Relaxed structures: Hf2TiMoSi4

Biaxial strain was applied to Hf2TiMoSi4 in the (001) plane. Positive strain is tensile. Indices refer to the conventional cell of the ordered crystal (Pm). The atoms and the rest of the lattice relaxed, so that the only stress is the imposed one.

Hf2TiMoSi4 (Pm), -2% biaxial strain in the (001) plane, relaxed in r2SCAN (VASP):
{"group": "Pm", "cell": {"a": 4.973, "b": 3.641, "c": 6.783, "beta": 90.46}, "sites": [["Hf", "1a", 0.6305, 0, 0.6777], ["Hf", "1a", 0.8692, 0, 0.1806], ["Mo", "1b", 0.1183, 0.5, 0.8224], ["Si", "1a", 0.147, 0, 0.5425], ["Si", "1a", 0.3532, 0, 0.0405], ["Si", "1b", 0.6354, 0.5, 0.9559], ["Si", "1b", 0.8646, 0.5, 0.4592], ["Ti", "1b", 0.3818, 0.5, 0.3212]]}

Hf2TiMoSi4 (Pm), -2% biaxial strain in the (001) plane, relaxed in PBE (VASP):
{"group": "Pm", "cell": {"a": 4.997, "b": 3.659, "c": 6.821, "beta": 90.48}, "sites": [["Hf", "1a", 0.631, 0, 0.6779], ["Hf", "1a", 0.8691, 0, 0.1807], ["Mo", "1b", 0.1182, 0.5, 0.8229], ["Si", "1a", 0.148, 0, 0.5426], ["Si", "1a", 0.3523, 0, 0.0407], ["Si", "1b", 0.6361, 0.5, 0.9559], ["Si", "1b", 0.8635, 0.5, 0.4588], ["Ti", "1b", 0.3817, 0.5, 0.3205]]}

Hf2TiMoSi4 (Pm), -1% biaxial strain in the (001) plane, relaxed in r2SCAN (VASP):
{"group": "Pm", "cell": {"a": 5.024, "b": 3.678, "c": 6.709, "beta": 90.52}, "sites": [["Hf", "1a", 0.6303, 0, 0.6759], ["Hf", "1a", 0.8694, 0, 0.1783], ["Mo", "1b", 0.1188, 0.5, 0.8235], ["Si", "1a", 0.1458, 0, 0.5435], ["Si", "1a", 0.3545, 0, 0.0414], ["Si", "1b", 0.6338, 0.5, 0.9556], ["Si", "1b", 0.8665, 0.5, 0.459], ["Ti", "1b", 0.3809, 0.5, 0.3228]]}

Hf2TiMoSi4 (Pm), -1% biaxial strain in the (001) plane, relaxed in PBE (VASP):
{"group": "Pm", "cell": {"a": 5.048, "b": 3.697, "c": 6.744, "beta": 90.52}, "sites": [["Hf", "1a", 0.6306, 0, 0.6761], ["Hf", "1a", 0.8693, 0, 0.1784], ["Mo", "1b", 0.1187, 0.5, 0.8236], ["Si", "1a", 0.1467, 0, 0.5437], ["Si", "1a", 0.3536, 0, 0.0416], ["Si", "1b", 0.6347, 0.5, 0.9556], ["Si", "1b", 0.8655, 0.5, 0.4585], ["Ti", "1b", 0.3809, 0.5, 0.3225]]}

Hf2TiMoSi4 (Pm), +1% biaxial strain in the (001) plane, relaxed in r2SCAN (VASP):
{"group": "Pm", "cell": {"a": 5.126, "b": 3.752, "c": 6.576, "beta": 90.62}, "sites": [["Hf", "1a", 0.6301, 0, 0.6728], ["Hf", "1a", 0.8694, 0, 0.1743], ["Mo", "1b", 0.1202, 0.5, 0.8251], ["Si", "1a", 0.1438, 0, 0.5455], ["Si", "1a", 0.3564, 0, 0.0426], ["Si", "1b", 0.6311, 0.5, 0.9554], ["Si", "1b", 0.8699, 0.5, 0.4588], ["Ti", "1b", 0.3791, 0.5, 0.3256]]}

Hf2TiMoSi4 (Pm), +1% biaxial strain in the (001) plane, relaxed in PBE (VASP):
{"group": "Pm", "cell": {"a": 5.15, "b": 3.771, "c": 6.606, "beta": 90.62}, "sites": [["Hf", "1a", 0.6305, 0, 0.6729], ["Hf", "1a", 0.8693, 0, 0.1743], ["Mo", "1b", 0.1202, 0.5, 0.8252], ["Si", "1a", 0.1449, 0, 0.5459], ["Si", "1a", 0.3551, 0, 0.0427], ["Si", "1b", 0.6322, 0.5, 0.9553], ["Si", "1b", 0.8689, 0.5, 0.4584], ["Ti", "1b", 0.379, 0.5, 0.3253]]}

Hf2TiMoSi4 (Pm), +2% biaxial strain in the (001) plane, relaxed in r2SCAN (VASP):
{"group": "Pm", "cell": {"a": 5.176, "b": 3.789, "c": 6.516, "beta": 90.66}, "sites": [["Hf", "1a", 0.63, 0, 0.6713], ["Hf", "1a", 0.8692, 0, 0.1726], ["Mo", "1b", 0.1213, 0.5, 0.8258], ["Si", "1a", 0.143, 0, 0.5466], ["Si", "1a", 0.3569, 0, 0.0429], ["Si", "1b", 0.63, 0.5, 0.9554], ["Si", "1b", 0.8714, 0.5, 0.4588], ["Ti", "1b", 0.3782, 0.5, 0.3267]]}

Hf2TiMoSi4 (Pm), +2% biaxial strain in the (001) plane, relaxed in PBE (VASP):
{"group": "Pm", "cell": {"a": 5.201, "b": 3.809, "c": 6.541, "beta": 90.65}, "sites": [["Hf", "1a", 0.6303, 0, 0.6713], ["Hf", "1a", 0.869, 0, 0.1725], ["Mo", "1b", 0.1215, 0.5, 0.8258], ["Si", "1a", 0.1441, 0, 0.5473], ["Si", "1a", 0.3555, 0, 0.0429], ["Si", "1b", 0.6313, 0.5, 0.9553], ["Si", "1b", 0.8704, 0.5, 0.4584], ["Ti", "1b", 0.3778, 0.5, 0.3266]]}

Hf2TiMoSi4 (Pm), +2% biaxial strain in the (001) plane, other dimensions held, relaxed in r2SCAN (VASP):
{"group": "Pm", "cell": {"a": 5.176, "b": 3.789, "c": 6.641, "beta": 90.6}, "sites": [["Hf", "1a", 0.6302, 0, 0.6728], ["Hf", "1a", 0.869, 0, 0.1746], ["Mo", "1b", 0.12, 0.5, 0.8247], ["Si", "1a", 0.1436, 0, 0.5463], ["Si", "1a", 0.356, 0, 0.042], ["Si", "1b", 0.6315, 0.5, 0.9551], ["Si", "1b", 0.8704, 0.5, 0.4591], ["Ti", "1b", 0.3794, 0.5, 0.3253]]}

Hf2TiMoSi4 (Pm), +2% biaxial strain in the (001) plane, other dimensions held, relaxed in PBE (VASP):
{"group": "Pm", "cell": {"a": 5.201, "b": 3.809, "c": 6.673, "beta": 90.59}, "sites": [["Hf", "1a", 0.6305, 0, 0.673], ["Hf", "1a", 0.8688, 0, 0.1746], ["Mo", "1b", 0.1201, 0.5, 0.8248], ["Si", "1a", 0.1447, 0, 0.5468], ["Si", "1a", 0.3546, 0, 0.042], ["Si", "1b", 0.6328, 0.5, 0.955], ["Si", "1b", 0.8692, 0.5, 0.4587], ["Ti", "1b", 0.3792, 0.5, 0.3251]]}
